Relaxed structures: Sc9Hf2Zr

A uniaxial stress strained Sc9Hf2Zr along [010]. Positive strain is tensile. Indices refer to the conventional cell of the ordered crystal (Immm). On the tetragonal axes of the simpler crystal in which Hf and Zr aren't told apart, [010] is of the type <001>. The atoms and the rest of the lattice relaxed, so that the only stress is the imposed one.

Sc9Hf2Zr (Immm), relaxed in HSEsol:
{"group": "Immm", "cell": {"a": 4.575, "b": 8.979, "c": 13.751}, "sites": [["Hf", "4j", 0, 0.5, 0.3324], ["Sc", "2a", 0, 0, 0], ["Sc", "4h", 0, 0.25, 0.5], ["Sc", "4i", 0, 0, 0.3333], ["Sc", "8l", 0, 0.25, 0.1667], ["Zr", "2d", 0, 0.5, 0]]}

Sc9Hf2Zr (Immm), -0.75% uniaxial strain along [010], relaxed in r2SCAN:
{"group": "Immm", "cell": {"a": 4.612, "b": 8.972, "c": 13.851}, "sites": [["Hf", "4j", 0, 0.5, 0.333], ["Sc", "2a", 0, 0, 0], ["Sc", "4h", 0, 0.2508, 0.5], ["Sc", "4i", 0, 0, 0.3326], ["Sc", "8l", 0, 0.2496, 0.167], ["Zr", "2d", 0, 0.5, 0]]}

Sc9Hf2Zr (Immm), -0.75% uniaxial strain along [010], relaxed in PBEsol:
{"group": "Immm", "cell": {"a": 4.523, "b": 8.839, "c": 13.573}, "sites": [["Hf", "4j", 0, 0.5, 0.3332], ["Sc", "2a", 0, 0, 0], ["Sc", "4h", 0, 0.2508, 0.5], ["Sc", "4i", 0, 0, 0.3326], ["Sc", "8l", 0, 0.2495, 0.1669], ["Zr", "2d", 0, 0.5, 0]]}

Sc9Hf2Zr (Immm), -0.75% uniaxial strain along [010], relaxed in HSE06:
{"group": "Immm", "cell": {"a": 4.639, "b": 9.025, "c": 13.938}, "sites": [["Hf", "4j", 0, 0.5, 0.3324], ["Sc", "2a", 0, 0, 0], ["Sc", "4h", 0, 0.2497, 0.5], ["Sc", "4i", 0, 0, 0.3334], ["Sc", "8l", 0, 0.2501, 0.1666], ["Zr", "2d", 0, 0.5, 0]]}

Sc9Hf2Zr (Immm), -0.75% uniaxial strain along [010], relaxed in HSEsol:
{"group": "Immm", "cell": {"a": 4.589, "b": 8.912, "c": 13.785}, "sites": [["Hf", "4j", 0, 0.5, 0.3325], ["Sc", "2a", 0, 0, 0], ["Sc", "4h", 0, 0.2499, 0.5], ["Sc", "4i", 0, 0, 0.3332], ["Sc", "8l", 0, 0.25, 0.1667], ["Zr", "2d", 0, 0.5, 0]]}

Sc9Hf2Zr (Immm), -1.5% uniaxial strain along [010], relaxed in r2SCAN:
{"group": "Immm", "cell": {"a": 4.626, "b": 8.904, "c": 13.888}, "sites": [["Hf", "4j", 0, 0.5, 0.333], ["Sc", "2a", 0, 0, 0], ["Sc", "4h", 0, 0.2508, 0.5], ["Sc", "4i", 0, 0, 0.3325], ["Sc", "8l", 0, 0.2497, 0.167], ["Zr", "2d", 0, 0.5, 0]]}

Sc9Hf2Zr (Immm), -1.5% uniaxial strain along [010], relaxed in PBEsol:
{"group": "Immm", "cell": {"a": 4.535, "b": 8.772, "c": 13.609}, "sites": [["Hf", "4j", 0, 0.5, 0.3332], ["Sc", "2a", 0, 0, 0], ["Sc", "4h", 0, 0.2507, 0.5], ["Sc", "4i", 0, 0, 0.3325], ["Sc", "8l", 0, 0.2496, 0.167], ["Zr", "2d", 0, 0.5, 0]]}

Sc9Hf2Zr (Immm), -1.5% uniaxial strain along [010], relaxed in HSE06:
{"group": "Immm", "cell": {"a": 4.654, "b": 8.957, "c": 13.976}, "sites": [["Hf", "4j", 0, 0.5, 0.3324], ["Sc", "2a", 0, 0, 0], ["Sc", "4h", 0, 0.2496, 0.5], ["Sc", "4i", 0, 0, 0.3333], ["Sc", "8l", 0, 0.2501, 0.1666], ["Zr", "2d", 0, 0.5, 0]]}

Sc9Hf2Zr (Immm), -1.5% uniaxial strain along [010], relaxed in HSEsol:
{"group": "Immm", "cell": {"a": 4.602, "b": 8.844, "c": 13.822}, "sites": [["Hf", "4j", 0, 0.5, 0.3325], ["Sc", "2a", 0, 0, 0], ["Sc", "4h", 0, 0.2499, 0.5], ["Sc", "4i", 0, 0, 0.3331], ["Sc", "8l", 0, 0.2501, 0.1667], ["Zr", "2d", 0, 0.5, 0]]}

Sc9Hf2Zr (Immm), -2.25% uniaxial strain along [010], relaxed in r2SCAN:
{"group": "Immm", "cell": {"a": 4.64, "b": 8.837, "c": 13.926}, "sites": [["Hf", "4j", 0, 0.5, 0.333], ["Sc", "2a", 0, 0, 0], ["Sc", "4h", 0, 0.2507, 0.5], ["Sc", "4i", 0, 0, 0.3324], ["Sc", "8l", 0, 0.2497, 0.167], ["Zr", "2d", 0, 0.5, 0]]}

Sc9Hf2Zr (Immm), -2.25% uniaxial strain along [010], relaxed in PBEsol:
{"group": "Immm", "cell": {"a": 4.548, "b": 8.705, "c": 13.645}, "sites": [["Hf", "4j", 0, 0.5, 0.3332], ["Sc", "2a", 0, 0, 0], ["Sc", "4h", 0, 0.2506, 0.5], ["Sc", "4i", 0, 0, 0.3325], ["Sc", "8l", 0, 0.2496, 0.167], ["Zr", "2d", 0, 0.5, 0]]}

Sc9Hf2Zr (Immm), -2.25% uniaxial strain along [010], relaxed in HSE06:
{"group": "Immm", "cell": {"a": 4.668, "b": 8.889, "c": 14.016}, "sites": [["Hf", "4j", 0, 0.5, 0.3325], ["Sc", "2a", 0, 0, 0], ["Sc", "4h", 0, 0.2496, 0.5], ["Sc", "4i", 0, 0, 0.3332], ["Sc", "8l", 0, 0.2501, 0.1666], ["Zr", "2d", 0, 0.5, 0]]}

Sc9Hf2Zr (Immm), -2.25% uniaxial strain along [010], relaxed in HSEsol:
{"group": "Immm", "cell": {"a": 4.616, "b": 8.777, "c": 13.86}, "sites": [["Hf", "4j", 0, 0.5, 0.3326], ["Sc", "2a", 0, 0, 0], ["Sc", "4h", 0, 0.2498, 0.5], ["Sc", "4i", 0, 0, 0.333], ["Sc", "8l", 0, 0.2501, 0.1668], ["Zr", "2d", 0, 0.5, 0]]}

Sc9Hf2Zr (Immm), -2.25% uniaxial strain along [010], other dimensions held, relaxed in r2SCAN:
{"group": "Immm", "cell": {"a": 4.599, "b": 8.837, "c": 13.815}, "sites": [["Hf", "4j", 0, 0.5, 0.3331], ["Sc", "2a", 0, 0, 0], ["Sc", "4h", 0, 0.2507, 0.5], ["Sc", "4i", 0, 0, 0.3325], ["Sc", "8l", 0, 0.2497, 0.167], ["Zr", "2d", 0, 0.5, 0]]}

Sc9Hf2Zr (Immm), -2.25% uniaxial strain along [010], other dimensions held, relaxed in PBEsol:
{"group": "Immm", "cell": {"a": 4.51, "b": 8.705, "c": 13.538}, "sites": [["Hf", "4j", 0, 0.5, 0.3332], ["Sc", "2a", 0, 0, 0], ["Sc", "4h", 0, 0.2507, 0.5], ["Sc", "4i", 0, 0, 0.3325], ["Sc", "8l", 0, 0.2496, 0.1669], ["Zr", "2d", 0, 0.5, 0]]}

Sc9Hf2Zr (Immm), -2.25% uniaxial strain along [010], other dimensions held, relaxed in HSE06:
{"group": "Immm", "cell": {"a": 4.625, "b": 8.889, "c": 13.903}, "sites": [["Hf", "4j", 0, 0.5, 0.3325], ["Sc", "2a", 0, 0, 0], ["Sc", "4h", 0, 0.2496, 0.5], ["Sc", "4i", 0, 0, 0.3332], ["Sc", "8l", 0, 0.2501, 0.1666], ["Zr", "2d", 0, 0.5, 0]]}

Sc9Hf2Zr (Immm), -2.25% uniaxial strain along [010], other dimensions held, relaxed in HSEsol:
{"group": "Immm", "cell": {"a": 4.575, "b": 8.777, "c": 13.751}, "sites": [["Hf", "4j", 0, 0.5, 0.3326], ["Sc", "2a", 0, 0, 0], ["Sc", "4h", 0, 0.2499, 0.5], ["Sc", "4i", 0, 0, 0.333], ["Sc", "8l", 0, 0.2501, 0.1668], ["Zr", "2d", 0, 0.5, 0]]}
